Orthorhombic Au8CuAgIn2 from first principles

Au8CuAgIn2 was modelled from Au4AgIn (Cmmm) by making a 1 + 1 superlattice of Ag and Cu (100) planes ({110} on the underlying tetragonal axes).

Method
r2SCAN: meta-GGA DFT (our DFT code), gave the structure
PBEsol: plane-wave DFT (our DFT code), relaxed for itself
PET-OMat-S: machine-learned potential, relaxed for itself

Computing times, on virtual CPUs of a shared AMD EPYC server
Method | k-points | One run
r2SCAN (our DFT code) | 7×7×4 | 1.9 min on 1 CPU
r2SCAN (VASP) | 7×7×4 | not given
PBEsol (our DFT code) | 7×7×4 | 76 s on 1 CPU
r2SCAN+SOC (our DFT code) | 7×7×4 | 2 min on 12 CPUs
mBEEF (VASP) | 7×7×4 | not given
HSE06 (our DFT code) | 7×7×4 | 68 s on 12 CPUs
HSE12s (our DFT code) | 7×7×4 | 60 s on 12 CPUs
PET-OMat-S | n/a | under 1 s on 1 CPU
One run is the wall time to compute the 12-atom cell from scratch, at fixed geometry with those k-points, plus any analysis of its bands, orbitals and charges, which differs between methods.

A machine-learned potential finds that this structure, once disturbed, distorts and gains at least 18 meV per atom. The density of states is a broadened average over interpolated bands, and can be 20% or more from the value at the Fermi level itself.

Structure
The crystal is orthorhombic (Pmmm). Its primitive cell in fractional coordinates:
a, b, c = 4.825, 4.831, 9.125 Å; α, β, γ = 90°, 90°, 90°
Cu 0 0 0
Ag 0 0.5 0.5
In 0.5 0 0.5
In 0.5 0.5 0
Au 0 0 0.3274
Au 0 0.5 0.8415
Au 0 0 0.6726
Au 0 0.5 0.1585
Au 0.5 0 0.1577
Au 0.5 0.5 0.6659
Au 0.5 0 0.8423
Au 0.5 0.5 0.3341

Properties
Method | Formation energy (eV/atom) | Volume per atom (Å³) | Density of states within 0.4 eV of E_F (states/eV per atom)
r2SCAN | −0.084 | 17.72 | 0.29
PBEsol | −0.072 | 17.23 | 0.29
PET-OMat-S | −0.082 | 18.30 | n/a

It has no band gap in r2SCAN. It has none in HSE06 or HSE12s either.

Stability
At 0 K, PBEsol finds it unstable, with imaginary vibration at the zone centre (down to 36i cm⁻¹).